Relaxed structures: ScInN2

In ScInN2, every In atom was replaced by Al or Ga. Each began in the structure of ScInN2, and the atoms and the lattice relaxed within its symmetry.

ScGaN2 (C2/m), held on the lattice of ScInN2, relaxed in r2SCAN (VASP):
{"group": "C2/m", "cell": {"a": 10.762, "b": 3.252, "c": 5.604, "beta": 99.36}, "sites": [["Ga", "4i", 0.135, 0.5, 0.8779], ["N", "2a", 0, 0, 0], ["N", "2d", 0, 0.5, 0.5], ["N", "4i", 0.2486, 0, 0.7662], ["Sc", "4i", 0.1177, 0, 0.3584]]}
